Relaxed structures: Pt5Pd3

One point defect at a time was put into Pt5Pd3: Pd vacancy (site 2 of 2); Pt vacancy (site 2 of 3). The perfect cell has 32 atoms. Its lattice was held, and the atoms relaxed.

Pt5Pd3 (P4/mmm), relaxed in PBEsol:
{"group": "P4/mmm", "cell": {"a": 2.758, "c": 15.578}, "sites": [["Pd", "1a", 0, 0, 0], ["Pd", "2h", 0.5, 0.5, 0.3755], ["Pt", "1b", 0, 0, 0.5], ["Pt", "2g", 0, 0, 0.2508], ["Pt", "2h", 0.5, 0.5, 0.1247]]}

A neutral Pd vacancy (site 2 of 2) in Pt5Pd3 (P4/mmm), 32-atom cell, relaxed in r2SCAN:
{"group": "I4mm", "cell": {"a": 5.552, "c": 31.361}, "sites": [["Pd", "2a", 0, 0, 0.0619], ["Pd", "2a", 0, 0, 0.5611], ["Pd", "2a", 0, 0, 0.9378], ["Pd", "4b", 0, 0.5, 0.0607], ["Pd", "4b", 0, 0.5, 0.4377], ["Pd", "8c", 0.2499, 0.2499, 0.2505], ["Pt", "2a", 0, 0, 0.188], ["Pt", "2a", 0, 0, 0.3137], ["Pt", "2a", 0, 0, 0.6873], ["Pt", "2a", 0, 0, 0.8124], ["Pt", "4b", 0, 0.5, 0.1876], ["Pt", "4b", 0, 0.5, 0.3141], ["Pt", "8c", 0.2464, 0.2464, 0.4981], ["Pt", "8c", 0.2468, 0.2468, 0.3772], ["Pt", "8c", 0.2499, 0.2499, 0.1242]]}

A neutral Pd vacancy (site 2 of 2) in Pt5Pd3 (P4/mmm), 32-atom cell, relaxed in PBEsol:
{"group": "I4mm", "cell": {"a": 5.516, "c": 31.156}, "sites": [["Pd", "2a", 0, 0, 0.0617], ["Pd", "2a", 0, 0, 0.5611], ["Pd", "2a", 0, 0, 0.9379], ["Pd", "4b", 0, 0.5, 0.0607], ["Pd", "4b", 0, 0.5, 0.4377], ["Pd", "8c", 0.25, 0.25, 0.2505], ["Pt", "2a", 0, 0, 0.1879], ["Pt", "2a", 0, 0, 0.3137], ["Pt", "2a", 0, 0, 0.6873], ["Pt", "2a", 0, 0, 0.8126], ["Pt", "4b", 0, 0.5, 0.1876], ["Pt", "4b", 0, 0.5, 0.314], ["Pt", "8c", 0.2465, 0.2465, 0.4982], ["Pt", "8c", 0.2469, 0.2469, 0.3772], ["Pt", "8c", 0.2499, 0.2499, 0.1241]]}

A neutral Pt vacancy (site 2 of 3) in Pt5Pd3 (P4/mmm), 32-atom cell, relaxed in r2SCAN:
{"group": "I4mm", "cell": {"a": 5.552, "c": 31.361}, "sites": [["Pd", "2a", 0, 0, 0.0016], ["Pd", "2a", 0, 0, 0.5002], ["Pd", "4b", 0, 0.5, 0.002], ["Pd", "8c", 0.2475, 0.2475, 0.1852], ["Pd", "8c", 0.2499, 0.2499, 0.3118], ["Pt", "2a", 0, 0, 0.2483], ["Pt", "2a", 0, 0, 0.3744], ["Pt", "2a", 0, 0, 0.625], ["Pt", "2a", 0, 0, 0.7499], ["Pt", "2a", 0, 0, 0.8752], ["Pt", "4b", 0, 0.5, 0.1252], ["Pt", "4b", 0, 0.5, 0.2482], ["Pt", "4b", 0, 0.5, 0.3747], ["Pt", "8c", 0.2462, 0.2462, 0.0648], ["Pt", "8c", 0.2498, 0.2498, 0.9382]]}

A neutral Pt vacancy (site 2 of 3) in Pt5Pd3 (P4/mmm), 32-atom cell, relaxed in PBEsol:
{"group": "I4mm", "cell": {"a": 5.516, "c": 31.156}, "sites": [["Pd", "2a", 0, 0, 0.0015], ["Pd", "2a", 0, 0, 0.5005], ["Pd", "4b", 0, 0.5, 0.0019], ["Pd", "8c", 0.2475, 0.2475, 0.1854], ["Pd", "8c", 0.2499, 0.2499, 0.3117], ["Pt", "2a", 0, 0, 0.2484], ["Pt", "2a", 0, 0, 0.3744], ["Pt", "2a", 0, 0, 0.6251], ["Pt", "2a", 0, 0, 0.7497], ["Pt", "2a", 0, 0, 0.875], ["Pt", "4b", 0, 0.5, 0.1252], ["Pt", "4b", 0, 0.5, 0.2483], ["Pt", "4b", 0, 0.5, 0.3746], ["Pt", "8c", 0.2463, 0.2463, 0.0647], ["Pt", "8c", 0.2499, 0.2499, 0.9382]]}
